Relaxed structures: Sc3HfC2Sb2

Films of Sc3HfC2Sb2 with (11-20) faces were cut to different thicknesses. Each has the bulk's composition, and bare surfaces. The in-plane lattice was held at the bulk's, and all atoms relaxed.

Sc3HfC2Sb2 (P3m1), relaxed in PBEsol:
{"group": "P3m1", "cell": {"a": 3.367, "c": 14.093}, "sites": [["C", "1c", "2/3", "1/3", 0.417], ["C", "1c", "2/3", "1/3", 0.9116], ["Hf", "1b", "1/3", "2/3", 0.8297], ["Sb", "1a", 0, 0, 0.6677], ["Sb", "1b", "1/3", "2/3", 0.1652], ["Sc", "1a", 0, 0, 0.3324], ["Sc", "1a", 0, 0, 0.9998], ["Sc", "1b", "1/3", "2/3", 0.5007]]}

The (11-20) surface of Sc3HfC2Sb2 (P3m1), 5.1 Å film, relaxed in r2SCAN:
24
Lattice="14.0618 0 0 0 5.9237 0 0 0 16.3676" pbc="T T F"
Sb 4.605 2.474 6.072
Sb 11.784 1.535 6.158
Sc 0.194 3.152 6.383
Sc 9.294 3.185 6.53
Hf 2.327 0.837 6.568
Sc 6.993 0.765 6.56
C 8.186 4.948 6.713
C 1.266 4.95 6.712
Sc 9.481 0.049 8.184
Sc 13.925 0.016 8.184
C 1.304 1.955 8.184
C 8.176 1.986 8.184
Sb 11.812 3.678 8.184
Sc 6.853 3.899 8.184
Hf 2.54 3.964 8.184
Sb 4.648 5.921 8.184
C 8.186 4.948 9.654
C 1.266 4.95 9.655
Hf 2.327 0.837 9.8
Sc 6.993 0.765 9.808
Sc 9.294 3.185 9.837
Sc 0.194 3.152 9.985
Sb 11.784 1.535 10.21
Sb 4.605 2.474 10.295

The (11-20) surface of Sc3HfC2Sb2 (P3m1), 5.1 Å film, relaxed in PBEsol:
24
Lattice="14.0923 0 0 0 5.8325 0 0 0 16.3676" pbc="T T F"
Sb 11.801 1.437 6.217
Sb 4.625 2.466 6.208
Sc 0.151 3.083 6.421
Sc 9.357 3.123 6.548
Hf 2.305 0.838 6.588
Sc 7.043 0.78 6.58
C 1.24 4.874 6.712
C 8.22 4.871 6.721
Sb 4.663 0.021 8.184
Sc 9.522 0.047 8.184
Sc 13.945 0.018 8.184
C 1.262 1.939 8.184
C 8.225 1.956 8.184
Sb 11.835 3.644 8.184
Sc 6.911 3.85 8.184
Hf 2.51 3.904 8.184
C 8.22 4.871 9.647
C 1.24 4.874 9.655
Hf 2.305 0.838 9.78
Sc 7.043 0.78 9.788
Sc 9.357 3.123 9.819
Sc 0.151 3.083 9.947
Sb 11.801 1.437 10.151
Sb 4.625 2.466 10.16

The (11-20) surface of Sc3HfC2Sb2 (P3m1), 6.7 Å film, relaxed in r2SCAN:
32
Lattice="14.0618 0 0 0 5.9237 0 0 0 18.0514" pbc="T T F"
Sb 4.61 2.495 6.131
Sb 11.764 1.512 6.186
Sc 0.124 3.128 6.443
Hf 2.328 0.84 6.547
Sc 7.027 0.782 6.541
Sc 9.34 3.189 6.523
C 8.191 4.947 6.837
C 1.236 4.953 6.763
C 8.194 1.978 7.969
Sb 11.771 3.846 7.987
Sb 4.648 5.867 7.994
Sc 9.513 0.116 8.109
Sc 13.943 0.051 8.115
C 1.287 1.956 8.085
Sc 6.908 3.847 8.139
Hf 2.494 3.933 8.129
Sc 6.908 0.886 9.913
Hf 2.494 0.972 9.923
Sc 13.943 3.013 9.937
Sc 9.513 3.078 9.943
C 1.287 4.917 9.967
Sb 11.771 0.884 10.064
Sb 4.648 2.905 10.058
C 8.194 4.94 10.082
C 8.191 1.985 11.214
C 1.236 1.991 11.288
Sc 9.34 0.227 11.529
Sc 7.027 3.743 11.51
Hf 2.328 3.802 11.504
Sc 0.124 0.166 11.609
Sb 11.764 4.473 11.865
Sb 4.61 5.457 11.921

The (11-20) surface of Sc3HfC2Sb2 (P3m1), 6.7 Å film, relaxed in PBEsol:
32
Lattice="14.0923 0 0 0 5.8325 0 0 0 18.0514" pbc="T T F"
Sb 11.778 1.415 6.302
Sb 4.641 2.511 6.266
Sc 0.093 3.054 6.501
Hf 2.332 0.833 6.583
Sc 7.055 0.791 6.571
Sc 9.38 3.121 6.556
C 1.228 4.87 6.761
C 8.214 4.871 6.847
C 8.222 1.949 8.006
Sb 11.792 3.834 8.003
Sb 4.662 5.791 8.016
Sc 13.989 0.04 8.138
Sc 9.524 0.099 8.145
C 1.271 1.926 8.107
Hf 2.478 3.865 8.143
Sc 6.946 3.802 8.165
Hf 2.478 0.949 9.908
Sc 6.946 0.886 9.886
Sc 9.524 3.015 9.906
Sc 13.989 2.956 9.914
C 1.271 4.842 9.945
Sb 11.792 0.918 10.049
Sb 4.662 2.875 10.035
C 8.222 4.865 10.045
C 8.214 1.954 11.205
C 1.228 1.954 11.29
Sc 9.38 0.205 11.495
Hf 2.332 3.749 11.469
Sc 7.055 3.707 11.48
Sc 0.093 0.138 11.55
Sb 11.778 4.331 11.749
Sb 4.641 5.427 11.785

The (11-20) surface of Sc3HfC2Sb2 (P3m1), 8.4 Å film, relaxed in r2SCAN:
40
Lattice="14.0618 0 0 0 5.9237 0 0 0 19.7352" pbc="T T F"
Sb 11.757 1.514 6.107
Sb 4.631 2.441 6.054
Sc 7.055 0.783 6.493
Sc 0.03 3.168 6.489
Sc 9.386 3.184 6.484
Hf 2.345 0.814 6.575
C 8.194 4.936 6.694
C 1.247 4.955 6.692
Sb 4.666 0.01 8.023
Sb 11.747 3.907 8.007
Sc 9.491 0.039 8.082
Sc 13.957 0.027 8.137
C 1.243 1.984 8.084
C 8.205 1.97 8.06
Sc 6.959 3.912 8.109
Hf 2.436 3.942 8.156
Sb 11.722 0.751 9.868
Sc 7.054 0.936 9.868
Hf 2.406 0.983 9.868
Sc 14.029 2.948 9.868
Sc 9.423 3.017 9.868
Sb 4.679 3.081 9.868
C 1.271 4.936 9.868
C 8.198 4.925 9.868
Sc 13.957 0.027 11.598
Hf 2.436 3.942 11.58
Sc 6.959 3.912 11.627
Sb 4.666 0.01 11.712
Sc 9.491 0.039 11.653
C 1.243 1.984 11.651
C 8.205 1.97 11.675
Sb 11.747 3.907 11.728
C 8.194 4.936 13.041
C 1.247 4.955 13.043
Hf 2.345 0.814 13.161
Sc 7.055 0.783 13.243
Sc 0.03 3.168 13.246
Sc 9.386 3.184 13.251
Sb 11.757 1.514 13.628
Sb 4.631 2.441 13.682

The (11-20) surface of Sc3HfC2Sb2 (P3m1), 8.4 Å film, relaxed in PBEsol (doubtful: this method may have relaxed the cell to another structure than the given one):
40
Lattice="14.0923 0 0 0 5.8325 0 0 0 19.7352" pbc="T T F"
Sb 4.652 2.484 6.159
Sc 7.037 0.795 6.533
Hf 2.361 0.828 6.587
Sc 0.078 3.065 6.586
Sc 9.372 3.098 6.588
Sb 11.774 1.273 6.679
C 1.272 4.862 6.706
C 8.192 4.852 6.733
Sb 4.681 0.011 8.029
Sb 11.773 3.985 7.977
C 1.283 1.945 8.138
C 8.184 1.946 8.089
Sc 6.919 3.847 8.128
Sc 9.406 0.011 8.186
Hf 2.498 3.872 8.157
Sc 0.006 5.827 8.217
Sc 6.992 0.943 9.868
Hf 2.467 0.959 9.868
Sb 11.756 1.039 9.868
Sc 0.04 2.935 9.868
Sb 4.697 2.986 9.868
Sc 9.369 2.965 9.868
C 1.32 4.846 9.868
C 8.166 4.852 9.868
Sc 9.406 0.011 11.549
Sc 0.006 5.827 11.518
C 1.283 1.945 11.597
C 8.184 1.946 11.646
Sc 6.919 3.847 11.608
Hf 2.498 3.872 11.578
Sb 4.681 0.011 11.706
Sb 11.773 3.985 11.758
C 1.272 4.862 13.029
C 8.192 4.852 13.002
Hf 2.361 0.828 13.148
Sb 11.774 1.273 13.057
Sc 0.078 3.065 13.149
Sc 9.372 3.098 13.147
Sc 7.037 0.795 13.202
Sb 4.652 2.484 13.576
